Relaxed structures: InN

Films of InN with (10-10) faces were cut to different thicknesses. Each has the bulk's composition, and bare surfaces. The in-plane lattice was held at the bulk's, and all atoms relaxed.

The (10-10) surface of InN (P63mc), 6.1 Å film, relaxed in LDA (Quantum ESPRESSO):
8
Lattice="3.5008 0 0 0 5.6612 0 0 0 17.0507" pbc="T T F"
N 1.75 2.113 6.506
In 1.75 0.12 6.84
In 0 2.813 7.338
N 0 4.917 7.544
N 0 2.087 9.507
In 0 5.644 9.712
In 1.75 2.95 10.211
N 1.75 4.944 10.544

The (10-10) surface of InN (P63mc), 9.1 Å film, relaxed in LDA (Quantum ESPRESSO):
12
Lattice="3.5008 0 0 0 5.6612 0 0 0 20.0887" pbc="T T F"
N 1.75 2.14 6.52
In 1.75 0.141 6.79
In 0 2.802 7.418
N 0 4.926 7.527
N 0 2.121 9.523
In 0 5.647 9.611
In 1.75 2.816 10.478
N 1.75 4.952 10.566
N 1.75 2.095 12.562
In 1.75 5.632 12.671
In 0 2.971 13.299
N 0 4.97 13.569

The (10-10) surface of InN (P63mc), 12.2 Å film, relaxed in LDA (Quantum ESPRESSO):
16
Lattice="3.5008 0 0 0 5.6612 0 0 0 23.1267" pbc="T T F"
N 1.75 2.149 6.525
In 1.75 0.149 6.783
In 0 2.804 7.435
N 0 4.932 7.526
N 0 2.134 9.532
In 0 0.001 9.596
In 1.75 2.807 10.524
N 1.75 4.952 10.561
N 1.75 2.121 12.566
In 1.75 5.638 12.603
In 0 2.831 13.531
N 0 4.964 13.594
N 0 2.101 15.601
In 0 5.635 15.692
In 1.75 2.98 16.344
N 1.75 4.979 16.602
